Relaxed structures: BaAl2ZrO6

In BaAl2ZrO6, every Zr atom was replaced by Ti, Sn or Hf. Each began in the structure of BaAl2ZrO6, and the atoms and the lattice relaxed within its symmetry.

BaAl2TiO6 (Imm2), held on the lattice of BaAl2ZrO6, relaxed in PBE (VASP):
{"group": "Imm2", "cell": {"a": 5.521, "b": 7.611, "c": 5.372}, "sites": [["Al", "4d", 0, 0.2673, 0.5077], ["Ba", "2b", 0, 0.5, 0.0085], ["O", "2a", 0, 0, 0.3019], ["O", "2b", 0, 0.5, 0.5563], ["O", "8e", 0.2138, 0.1887, 0.792], ["Ti", "2a", 0, 0, 0.9498]]}
